Relaxed structures: YCuAs2

In YCuAs2, every Y atom was replaced by Sc or La. Each began in the structure of YCuAs2, and the atoms and the lattice relaxed within its symmetry.

YCuAs2 (P4/nmm), relaxed in PBEsol (VASP):
{"group": "P4/nmm", "origin": 2, "cell": {"a": 3.867, "c": 9.697}, "sites": [["As", "2a", 0.25, 0.75, 0], ["As", "2c", 0.25, 0.25, 0.3403], ["Cu", "2b", 0.25, 0.75, 0.5], ["Y", "2c", 0.25, 0.25, 0.7626]]}

YCuAs2 (P4/nmm), relaxed in LDA (GPAW):
{"group": "P4/nmm", "origin": 2, "cell": {"a": 3.834, "c": 9.582}, "sites": [["As", "2a", 0.25, 0.75, 0], ["As", "2c", 0.25, 0.25, 0.3404], ["Cu", "2b", 0.25, 0.75, 0.5], ["Y", "2c", 0.25, 0.25, 0.7623]]}

ScCuAs2 (P4/nmm), relaxed in LDA (GPAW):
{"group": "P4/nmm", "origin": 2, "cell": {"a": 3.73, "c": 9.142}, "sites": [["As", "2a", 0.25, 0.75, 0], ["As", "2c", 0.25, 0.25, 0.3263], ["Cu", "2b", 0.25, 0.75, 0.5], ["Sc", "2c", 0.25, 0.25, 0.7658]]}

LaCuAs2 (P4/nmm), unstable to distortion according to a learned potential, relaxed in LDA (CP2K):
{"group": "P4/nmm", "origin": 2, "cell": {"a": 3.956, "c": 10.147}, "sites": [["As", "2a", 0.25, 0.75, 0], ["As", "2c", 0.25, 0.25, 0.3563], ["Cu", "2b", 0.25, 0.75, 0.5], ["La", "2c", 0.25, 0.25, 0.7591]]}

ScCuAs2 (P4/nmm), held on the lattice of YCuAs2, relaxed in PBEsol (VASP):
{"group": "P4/nmm", "origin": 2, "cell": {"a": 3.866, "c": 9.699}, "sites": [["As", "2a", 0.25, 0.75, 0], ["As", "2c", 0.25, 0.25, 0.3321], ["Cu", "2b", 0.25, 0.75, 0.5], ["Sc", "2c", 0.25, 0.25, 0.7671]]}

ScCuAs2 (P4/nmm), held on the lattice of YCuAs2, relaxed in LDA (GPAW):
{"group": "P4/nmm", "origin": 2, "cell": {"a": 3.834, "c": 9.583}, "sites": [["As", "2a", 0.25, 0.75, 0], ["As", "2c", 0.25, 0.25, 0.3323], ["Cu", "2b", 0.25, 0.75, 0.5], ["Sc", "2c", 0.25, 0.25, 0.7671]]}
